V3Ag2 (I4/mmm)

The starting structure is a calculated one from the Open Quantum Materials Database.

We optimised the atoms and lattice with plane-wave r2SCAN in our DFT code, keeping the symmetry. We then ran the hybrid HSE06 (our DFT code) on the result. For comparison we relaxed it with PBEsol (our DFT code) and the machine-learned potential MACE-MPA-0.

Computing times, on virtual CPUs of a shared AMD EPYC server
Method | k-points | One run
r2SCAN (our DFT code) | 12×12×12 | 70 s on 1 CPU
r2SCAN (VASP) | 12×12×12 | not given
PBEsol (our DFT code) | 12×12×12 | 41 s on 1 CPU
r2SCAN+SOC (our DFT code) | 12×12×12 | 85 s on 2 CPUs
HSE06 (our DFT code) | 11×11×11 | 64 s on 12 CPUs
HISS (our DFT code) | 11×11×11 | 48 s on 12 CPUs
MACE-MPA-0 | n/a | under 1 s on 1 CPU
One run is the wall time to compute the 5-atom cell from scratch, at fixed geometry with those k-points, plus any analysis of its bands, orbitals and charges, which differs between methods.

HSE06 tends to make a metal's bands too wide and its moments too large, so a GGA is often nearer to measurement. The density of states is a broadened average over interpolated bands, and can be 20% or more from the value at the Fermi level itself.

Property | r2SCAN | HSE06 | PBEsol | MACE-MPA-0
Formation energy (eV/atom) | 0.162 | n/a | 0.134 | 0.163
Volume per atom (Å³) | 14.90 | n/a | 14.50 | 15.38
Bulk modulus (GPa) | n/a | n/a | 153 | 109
Density of states at E_F (states/eV per atom) | 0.74 | 0.55 | 0.80 | n/a
Shear modulus (GPa) | n/a | n/a | 50 | 29
Debye temperature from elasticity (K) | n/a | n/a | 335 | 260
Highest phonon at Γ (cm⁻¹) | n/a | n/a | 309 | 226

It has no band gap in r2SCAN, and the states at the Fermi level are mainly V d. It has none in HSE06 or HISS either.

At 0 K, PBEsol finds no imaginary vibration at the zone centre. In r2SCAN it is unstable against its elements.

The crystal is tetragonal (I4/mmm). Its primitive cell in extended XYZ format, in Å:
5
Lattice="0 -3.0172 0 -3.0172 0 0 1.5086 -1.5086 -8.1861" pbc="T T T"
V 0 0 0
V -1.509 -1.509 -1.328
V 0 -3.017 -6.858
Ag -1.509 -1.509 -5.051
Ag 0 -3.017 -3.135